Al5P4Sb (Cm)

The starting structure is that of AlP (F-43m), with 1/5 of the P replaced by Sb in one ordered arrangement.

How was it computed?
Structure relaxed by HSE06 in our DFT code. Also run on that structure: r2SCAN+SOC (our DFT code). Relaxed separately: r2SCAN (our DFT code).

Computing times, on virtual CPUs of a shared AMD EPYC server
Method | k-points | One run
HSE06 (our DFT code) | 6×6×6 | 1.8 min on 4 CPUs
HSE06 (VASP) | 4×4×4 | not given
r2SCAN (our DFT code) | 6×6×6 | 97 s on 1 CPU
r2SCAN+SOC (our DFT code) | 6×6×6 | 2.7 min on 2 CPUs
HSE12s (our DFT code) | 4×4×4 | 88 s on 2 CPUs
One run is the wall time to compute the 10-atom cell from scratch, at fixed geometry with those k-points, plus any analysis of its bands, orbitals and charges, which differs between methods. Semilocal runs correct the energies, forces and stresses of HSE06 (VASP) and HSE12s (our DFT code) for a coarse k-mesh, and a single run's time leaves them out.

The formation energy's elemental references include orthorhombic P.

Where are the atoms?
The crystal is monoclinic (Cm). Its primitive cell in extended XYZ format, in Å:
10
Lattice="0 -3.9665 0 -6.57 1.9832 0.0043 -1.7863 1.9832 -8.4504" pbc="T T T"
Al -6.516 1.983 -0.198
Al -5.911 0 -3.408
Al -5.58 1.983 -6.791
Al -2.968 -1.983 -1.645
Al -2.308 0 -4.837
P -0.584 -1.983 -1.38
P -6.521 1.983 -4.603
P -6.012 0 -8.065
P -3.58 0 -2.838
Sb -2.997 1.983 -6.351

What is known of its stability?
At 0 K, PBEsol in our DFT code finds no imaginary vibration at the zone centre.

What does the calculation predict?
Band gap (eV): HSE06 gives 1.26, r2SCAN gives 0.96, r2SCAN+SOC gives 0.95
Formation energy (eV/atom): HSE06 gives −0.609, r2SCAN gives −0.614
Volume per atom (Å³): HSE06 gives 22.02, r2SCAN gives 22.08
Harmonic-mean hole mass (m_e): r2SCAN gives 0.35, r2SCAN+SOC gives 0.36

In HSE06 the gap is indirect; the valence edge is mainly Sb p; the conduction edge is mainly Al p and P s. PBEsol in our DFT code disagrees on the band gap, giving 0.55 eV. Local-orbital PBEsol in the program GPAW disagrees on the band gap, giving 0.61 eV.